Relaxed structures: Cu3Al

A uniaxial stress strained Cu3Al along [111]. Positive strain is tensile. The atoms and the rest of the lattice relaxed, so that the only stress is the imposed one.

Cu3Al (Fm-3m), relaxed in MS1 (VASP):
{"group": "Fm-3m", "cell": {"a": 5.762}, "sites": [["Al", "4b", 0, 0, 0.5], ["Cu", "4a", 0, 0, 0], ["Cu", "8c", 0.25, 0.25, 0.25]]}

Cu3Al (Fm-3m), -0.5% uniaxial strain along [111], relaxed in r2SCAN (VASP):
{"group": "R-3m", "cell": {"a": 4.094, "c": 9.968}, "sites": [["Al", "3b", 0, 0, 0.5], ["Cu", "3a", 0, 0, 0], ["Cu", "6c", 0, 0, 0.25]]}

Cu3Al (Fm-3m), -0.5% uniaxial strain along [111], relaxed in PBEsol (GPAW):
{"group": "R-3m", "cell": {"a": 4.096, "c": 9.974}, "sites": [["Al", "3b", 0, 0, 0.5], ["Cu", "3a", 0, 0, 0], ["Cu", "6c", 0, 0, 0.25]]}

Cu3Al (Fm-3m), -0.5% uniaxial strain along [111], relaxed in LDA (VASP):
{"group": "R-3m", "cell": {"a": 4.042, "c": 9.843}, "sites": [["Al", "3b", 0, 0, 0.5], ["Cu", "3a", 0, 0, 0], ["Cu", "6c", 0, 0, 0.25]]}

Cu3Al (Fm-3m), -0.5% uniaxial strain along [111], relaxed in MS1 (VASP):
{"group": "R-3m", "cell": {"a": 4.078, "c": 9.931}, "sites": [["Al", "3b", 0, 0, 0.5], ["Cu", "3a", 0, 0, 0], ["Cu", "6c", 0, 0, 0.25]]}

Cu3Al (Fm-3m), +0.5% uniaxial strain along [111], relaxed in r2SCAN (VASP):
{"group": "R-3m", "cell": {"a": 4.086, "c": 10.068}, "sites": [["Al", "3b", 0, 0, 0.5], ["Cu", "3a", 0, 0, 0], ["Cu", "6c", 0, 0, 0.25]]}

Cu3Al (Fm-3m), +0.5% uniaxial strain along [111], relaxed in PBEsol (GPAW):
{"group": "R-3m", "cell": {"a": 4.088, "c": 10.074}, "sites": [["Al", "3b", 0, 0, 0.5], ["Cu", "3a", 0, 0, 0], ["Cu", "6c", 0, 0, 0.25]]}

Cu3Al (Fm-3m), +0.5% uniaxial strain along [111], relaxed in LDA (VASP):
{"group": "R-3m", "cell": {"a": 4.035, "c": 9.942}, "sites": [["Al", "3b", 0, 0, 0.5], ["Cu", "3a", 0, 0, 0], ["Cu", "6c", 0, 0, 0.25]]}

Cu3Al (Fm-3m), +0.5% uniaxial strain along [111], relaxed in MS1 (VASP):
{"group": "R-3m", "cell": {"a": 4.071, "c": 10.031}, "sites": [["Al", "3b", 0, 0, 0.5], ["Cu", "3a", 0, 0, 0], ["Cu", "6c", 0, 0, 0.25]]}

Cu3Al (Fm-3m), +1% uniaxial strain along [111], relaxed in r2SCAN (VASP):
{"group": "R-3m", "cell": {"a": 4.083, "c": 10.118}, "sites": [["Al", "3b", 0, 0, 0.5], ["Cu", "3a", 0, 0, 0], ["Cu", "6c", 0, 0, 0.25]]}

Cu3Al (Fm-3m), +1% uniaxial strain along [111], relaxed in PBEsol (GPAW):
{"group": "R-3m", "cell": {"a": 4.084, "c": 10.124}, "sites": [["Al", "3b", 0, 0, 0.5], ["Cu", "3a", 0, 0, 0], ["Cu", "6c", 0, 0, 0.25]]}

Cu3Al (Fm-3m), +1% uniaxial strain along [111], relaxed in LDA (VASP):
{"group": "R-3m", "cell": {"a": 4.031, "c": 9.992}, "sites": [["Al", "3b", 0, 0, 0.5], ["Cu", "3a", 0, 0, 0], ["Cu", "6c", 0, 0, 0.25]]}

Cu3Al (Fm-3m), +1% uniaxial strain along [111], relaxed in MS1 (VASP):
{"group": "R-3m", "cell": {"a": 4.067, "c": 10.081}, "sites": [["Al", "3b", 0, 0, 0.5], ["Cu", "3a", 0, 0, 0], ["Cu", "6c", 0, 0, 0.25]]}

Cu3Al (Fm-3m), +1% uniaxial strain along [111], other dimensions held, relaxed in r2SCAN (VASP):
{"group": "R-3m", "cell": {"a": 4.09, "c": 10.118}, "sites": [["Al", "3b", 0, 0, 0.5], ["Cu", "3a", 0, 0, 0], ["Cu", "6c", 0, 0, 0.25]]}

Cu3Al (Fm-3m), +1% uniaxial strain along [111], other dimensions held, relaxed in PBEsol (GPAW):
{"group": "R-3m", "cell": {"a": 4.092, "c": 10.124}, "sites": [["Al", "3b", 0, 0, 0.5], ["Cu", "3a", 0, 0, 0], ["Cu", "6c", 0, 0, 0.25]]}

Cu3Al (Fm-3m), +1% uniaxial strain along [111], other dimensions held, relaxed in LDA (VASP):
{"group": "R-3m", "cell": {"a": 4.039, "c": 9.992}, "sites": [["Al", "3b", 0, 0, 0.5], ["Cu", "3a", 0, 0, 0], ["Cu", "6c", 0, 0, 0.25]]}

Cu3Al (Fm-3m), +1% uniaxial strain along [111], other dimensions held, relaxed in MS1 (VASP):
{"group": "R-3m", "cell": {"a": 4.075, "c": 10.081}, "sites": [["Al", "3b", 0, 0, 0.5], ["Cu", "3a", 0, 0, 0], ["Cu", "6c", 0, 0, 0.25]]}
